Computed properties of Ir3Ni2Cu (P4mm)

This crystal was built from Co3Ni2Cu (P4mm; itself made from Ni by substitution) by replacing Co by Ir.

We optimised the atoms and lattice with plane-wave PBEsol in VASP, keeping the symmetry. For comparison we relaxed it with the machine-learned potential PET-OMat-S and BEEF-vdW (VASP).

Computing times, on virtual CPUs of a shared Intel Xeon server
Method | k-points | One run
PBEsol (VASP) | 16×16×4 | not given
BEEF-vdW (VASP) | 16×16×4 | not given
r2SCAN (Quantum ESPRESSO) | 16×16×4 | 12 min on 16 CPUs
PET-OMat-S | n/a | under 1 s on 1 CPU
PBEsol+DMFT (w2dynamics) | 18×18×4 | not given
One run is the wall time to compute the 6-atom cell from scratch, at fixed geometry with those k-points, plus any analysis of its bands, orbitals and charges, which differs between methods. DMFT's k-points and times are for primitive cells, which can have fewer atoms, and one run covers its bands and all the iterations of its loop.

The properties listed below are for a state with no moment on Ni. BEEF-vdW is a GGA with nonlocal correlation for dispersion forces, fitted with surface chemistry in mind. The density of states is a broadened average over interpolated bands, and can be 20% or more from the value at the Fermi level itself.

The crystal is tetragonal, P4mm (No. 99), with a = 2.674 Å, c = 10.515 Å. Its sites are Ir 1b (1/2, 1/2, 0.1520), 1b (1/2, 1/2, 0.5033), 1a (0, 0, 0.6803); Ni 1a (0, 0, 0.9934), 1b (1/2, 1/2, 0.8442); Cu 1a (0, 0, 0.3267).

At 0 K, PET-OMat-S finds no imaginary vibration at the zone centre. In PBEsol it is unstable against its elements.

Method | Formation energy (eV/atom) | Volume per atom (Å³) | Bulk modulus (GPa) | Density of states at E_F (states/eV per atom)
PBEsol | 0.106 | 12.53 | n/a | 1.44
PET-OMat-S | 0.091 | 12.98 | 231 | n/a
BEEF-vdW | 0.103 | 13.17 | n/a | 1.55

It has no band gap in PBEsol, and the states at the Fermi level are mainly Ir d and Ni d. Dynamical mean-field theory (PBEsol+DMFT in w2dynamics; U = 9.4 eV and J = 0.98 eV on Cu d; U = 8.5 eV and J = 0.93 eV on Ni d) describes the paramagnet at 600 K. Such results depend on U and J. The paramagnet is a Fermi liquid. It has a mass enhancement of 1.3 and no large unscreened d moment.